Nb2AlCN2 (I4mm)

This crystal was modelled from Nb2VCN2 (I4mm; itself made from NbN by substitution) by replacing V by Al.

How was it computed?
We optimised the atoms and lattice with plane-wave r2SCAN in VASP, keeping the symmetry. For comparison we relaxed it with the machine-learned potential SevenNet-l3i5.

Computing times, on virtual CPUs of a shared Intel Xeon server
Method | k-points | One run
r2SCAN (VASP) | 12×12×12 | not given
r2SCAN (GPAW) | 12×12×12 | 13 min on 8 CPUs
MS2 (VASP) | 12×12×12 | not given
SevenNet-l3i5 | n/a | under 1 s on 1 CPU
One run is the wall time to compute the 6-atom cell from scratch, at fixed geometry with those k-points, plus any analysis of its bands, orbitals and charges, which differs between methods.

The formation energy's elemental references include diamond-cubic C. The density of states is a broadened average over interpolated bands, and can be 20% or more from the value at the Fermi level itself.

Where are the atoms?
The crystal is tetragonal (I4mm). Its primitive cell in POSCAR format:
Nb2AlCN2
1.0
0 -3.0573 0
-3.0573 0 0
1.5287 -1.5287 -6.594
C N Al Nb
1 2 1 2
Direct
0.6775 0.3225 0.6449
0.9862 0.0138 0.0275
0.3361 0.6639 0.3278
0.8332 0.1668 0.3336
0.1618 0.8382 0.6764
0.5052 0.4948 0.9897

What is known of its stability?
At 0 K, SevenNet-l3i5 finds it unstable, with imaginary vibration in a supercell of 24 atoms (down to 76i cm⁻¹).

What does the calculation predict?
Property | r2SCAN | SevenNet-l3i5
Formation energy (eV/atom) | −0.998 | −0.790
Volume per atom (Å³) | 10.27 | 10.49
Bulk modulus (GPa) | n/a | 273
Density of states at E_F (states/eV per atom) | 0.27 | n/a

It has no band gap in r2SCAN, and the states at the Fermi level are mainly Nb d.